Relaxed structures: CdZn11

Biaxial strain was applied to CdZn11 in the (100) plane. Positive strain is tensile. Indices refer to the conventional cell of the ordered crystal (Pmm2). On the hexagonal axes of the simpler crystal in which Zn and Cd aren't told apart, (100) is of the type {11-20}. The atoms and the rest of the lattice relaxed, so that the only stress is the imposed one.

CdZn11 (Pmm2), -0.5% biaxial strain in the (100) plane, relaxed in PBE (VASP):
{"group": "Pmm2", "cell": {"a": 2.805, "b": 13.834, "c": 4.818}, "sites": [["Cd", "1a", 0, 0, 0.1667], ["Zn", "1b", 0, 0.5, 0.8341], ["Zn", "1c", 0.5, 0, 0.6661], ["Zn", "1d", 0.5, 0.5, 0.3351], ["Zn", "2g", 0, 0.176, 0.8283], ["Zn", "2g", 0, 0.3389, 0.1643], ["Zn", "2h", 0.5, 0.1796, 0.3391], ["Zn", "2h", 0.5, 0.3402, 0.6673]]}

CdZn11 (Pmm2), +0.5% biaxial strain in the (100) plane, relaxed in PBE (VASP):
{"group": "Pmm2", "cell": {"a": 2.78, "b": 13.973, "c": 4.866}, "sites": [["Cd", "1a", 0, 0, 0.1711], ["Zn", "1b", 0, 0.5, 0.8322], ["Zn", "1c", 0.5, 0, 0.67], ["Zn", "1d", 0.5, 0.5, 0.3335], ["Zn", "2g", 0, 0.1762, 0.827], ["Zn", "2g", 0, 0.3397, 0.1648], ["Zn", "2h", 0.5, 0.1809, 0.3364], ["Zn", "2h", 0.5, 0.3404, 0.6684]]}

CdZn11 (Pmm2), +1% biaxial strain in the (100) plane, relaxed in PBE (VASP) (doubtful):
{"group": "Pmm2", "cell": {"a": 2.771, "b": 14.042, "c": 4.891}, "sites": [["Cd", "1a", 0, 0, 0.1739], ["Zn", "1b", 0, 0.5, 0.8315], ["Zn", "1c", 0.5, 0, 0.6726], ["Zn", "1d", 0.5, 0.5, 0.3326], ["Zn", "2g", 0, 0.1763, 0.826], ["Zn", "2g", 0, 0.3401, 0.165], ["Zn", "2h", 0.5, 0.1817, 0.3347], ["Zn", "2h", 0.5, 0.3406, 0.6691]]}

CdZn11 (Pmm2), +1% biaxial strain in the (100) plane, other dimensions held, relaxed in PBE (VASP):
{"group": "Pmm2", "cell": {"a": 2.792, "b": 14.042, "c": 4.891}, "sites": [["Cd", "1a", 0, 0, 0.1713], ["Zn", "1b", 0, 0.5, 0.8321], ["Zn", "1c", 0.5, 0, 0.6703], ["Zn", "1d", 0.5, 0.5, 0.3335], ["Zn", "2g", 0, 0.1764, 0.8269], ["Zn", "2g", 0, 0.34, 0.1648], ["Zn", "2h", 0.5, 0.1813, 0.3362], ["Zn", "2h", 0.5, 0.3407, 0.6685]]}
